Relaxed structures: MgZn3O4

In MgZn3O4, one Mg atom in 4 (site 2 of 2) was replaced by Cu or La. All runs used one cell of 32 atoms, in which the atoms and the lattice relaxed.

MgZn3O4 (Cm), relaxed in PBE:
{"group": "Cm", "cell": {"a": 21.794, "b": 3.291, "c": 5.676, "beta": 104.99}, "sites": [["Mg", "2a", 0.0005, 0.5, 0.8313], ["Mg", "2a", 0.1256, 0.5, 0.2968], ["O", "2a", 0.0294, 0, 0.6974], ["O", "2a", 0.0308, 0.5, 0.1939], ["O", "2a", 0.1539, 0.5, 0.9903], ["O", "2a", 0.1544, 0, 0.4867], ["O", "2a", 0.2792, 0.5, 0.4464], ["O", "2a", 0.2798, 0, 0.9476], ["O", "2a", 0.4051, 0.5, 0.2378], ["O", "2a", 0.4056, 0, 0.7377], ["Zn", "2a", 0.0009, 0, 0.3331], ["Zn", "2a", 0.125, 0, 0.7908], ["Zn", "2a", 0.2494, 0.5, 0.0817], ["Zn", "2a", 0.2496, 0, 0.5845], ["Zn", "2a", 0.3747, 0.5, 0.542], ["Zn", "2a", 0.3753, 0, 0.0412]]}

Cu substituting for Mg (site 2 of 2) in MgZn3O4 (Cm), 1 in 4, spin-polarized, relaxed in PBE:
32
Lattice="-1.4628 -3.2861 5.485 1.4468 -3.2745 -5.4824 10.9166 -1.6135 0.0271" pbc="T T T"
Zn 9.345 -4.925 -4.315
O 11.278 -4.885 -3.789
Zn 6.315 -4.923 -3.193
Zn 3.522 -3.271 -2.964
O 8.242 -4.9 -2.672
O 5.458 -3.276 -2.44
Zn 11.383 -4.87 -1.795
Cu 8.625 -6.561 -1.588
Mg 8.605 -3.268 -1.598
O 2.413 -3.265 -1.297
O 10.557 -6.501 -1.003
O 10.514 -3.236 -1.032
Zn 5.592 -6.553 -0.456
Zn 5.58 -3.274 -0.443
Zn 2.768 -4.91 -0.216
Zn 2.79 -1.626 -0.216
O 7.541 -6.557 0.077
O 7.526 -3.273 0.068
O 4.716 -4.918 0.289
O 4.733 -1.625 0.295
Mg 10.644 -6.525 0.974
Mg 10.661 -3.249 0.955
Zn 7.878 -4.894 1.172
O 1.662 -4.915 1.449
O 1.671 -1.633 1.439
O 9.813 -4.881 1.7
Zn 4.836 -4.913 2.282
Zn 2.052 -3.272 2.52
O 6.754 -4.93 2.808
O 3.987 -3.274 3.039
Zn 9.912 -4.884 3.695
O 0.943 -3.275 4.187

La substituting for Mg (site 2 of 2) in MgZn3O4 (Cm), 1 in 4, relaxed in PBE:
32
Lattice="-1.4762 -3.3658 5.5715 1.476 -3.3674 -5.5725 11.0234 -1.683 0.0112" pbc="T T T"
Zn 9.456 -5.052 -4.428
O 11.405 -5.041 -3.865
Zn 6.278 -4.996 -3.316
Zn 3.551 -3.384 -3.01
O 8.27 -4.874 -2.843
O 5.493 -3.373 -2.474
Zn 0.554 -3.314 -1.839
La 8.666 -6.742 -1.682
Mg 8.693 -3.368 -1.657
O 2.462 -3.352 -1.311
O 10.617 -3.358 -1.067
O 10.868 -6.736 -0.971
Zn 5.621 -3.37 -0.458
Zn 5.496 -6.729 -0.44
Zn 2.771 -5.037 -0.237
Zn 2.8 -1.693 -0.217
O 7.631 -3.369 0.058
O 7.455 -6.735 0.212
O 4.738 -5.029 0.263
O 4.754 -1.703 0.273
Mg -0.162 -5.043 1.046
Mg 10.765 -3.367 0.966
Zn 7.976 -5.054 1.146
O 1.762 -5.038 1.521
O 1.689 -1.693 1.478
O 9.924 -5.054 1.713
Zn 4.778 -5.103 2.248
Zn 2.151 -3.348 2.566
O 6.778 -5.234 2.723
O 4.161 -3.362 3.102
Zn -0.888 -3.414 3.735
O 1.033 -3.376 4.26
